Relaxed structures: ScAgF4

Films of ScAgF4 with (010) faces were cut to different thicknesses. Each has the bulk's composition, and bare surfaces. Indices refer to the conventional cell of the ordered crystal (P21/c). The in-plane lattice was held at the bulk's, and all atoms relaxed.

ScAgF4 (P21/c), relaxed in PBEsol:
{"group": "P2_1/c", "cell": {"a": 5.987, "b": 5.169, "c": 5.731, "beta": 102.31}, "sites": [["Ag", "2a", 0, 0, 0], ["F", "4e", 0.1927, 0.1539, 0.3975], ["F", "4e", 0.3955, 0.7142, 0.2559], ["Sc", "2d", 0.5, 0, 0.5]]}

The (010) surface of ScAgF4 (P21/c), 5.2 Å film, relaxed in PBEsol:
12
Lattice="5.7315 0.0003 0 -1.2765 5.8494 0 0 0 17.799" pbc="T T F"
F 4.362 1.544 6.88
F 0.093 4.306 6.88
Ag 2.866 0 7.066
Sc -0.638 2.925 8.048
F 1.172 1.941 8.224
F 3.283 3.909 8.223
F 4.038 1.941 9.575
F 0.417 3.909 9.576
Sc 2.227 2.925 9.751
Ag 0 0 10.733
F 1.496 1.544 10.919
F 2.958 4.306 10.919

The (010) surface of ScAgF4 (P21/c), 7.8 Å film, relaxed in PBEsol:
18
Lattice="5.7315 0.0003 0 -1.2765 5.8494 0 0 0 20.3836" pbc="T T F"
F 1.15 2.786 6.709
F 4.287 1.776 6.823
F -0.59 5.082 6.833
Ag 2.315 0.766 6.881
Sc -0.488 3.304 7.531
F 3.554 3.45 8.759
F 0.581 3.689 9.234
F 1.681 1.15 9.399
Ag 0 0 10.192
Sc 2.227 2.925 10.192
F 2.774 4.7 10.984
F 3.874 2.161 11.15
F 0.901 2.4 11.625
Sc 4.943 2.546 12.853
Ag 2.139 5.083 13.502
F 5.045 0.768 13.55
F 0.168 4.074 13.561
F 3.305 3.063 13.675

The (010) surface of ScAgF4 (P21/c), 10.3 Å film, relaxed in PBEsol:
24
Lattice="5.7315 0.0003 0 -1.2765 5.8494 0 0 0 22.9682" pbc="T T F"
F 1.23 2.594 6.649
F 4.334 1.615 6.652
Ag 2.391 0.566 6.843
F -0.528 4.89 6.855
Sc -0.424 3.075 7.456
F 3.661 3.163 8.737
F 0.614 3.388 9.196
F 1.871 0.938 9.355
Ag -1.024 5.436 10.124
Sc 2.297 2.712 10.152
F 2.681 4.576 10.783
F 3.896 2.146 11.296
F 1.03 2.146 11.672
F -0.185 4.576 12.185
Sc -0.568 2.712 12.816
Ag 1.841 5.436 12.844
F 4.737 0.938 13.613
F 3.48 3.388 13.772
F 0.795 3.163 14.231
Sc 2.442 3.075 15.512
Ag 5.256 0.566 16.125
F 2.338 4.89 16.114
F 1.468 1.615 16.316
F 4.096 2.594 16.319
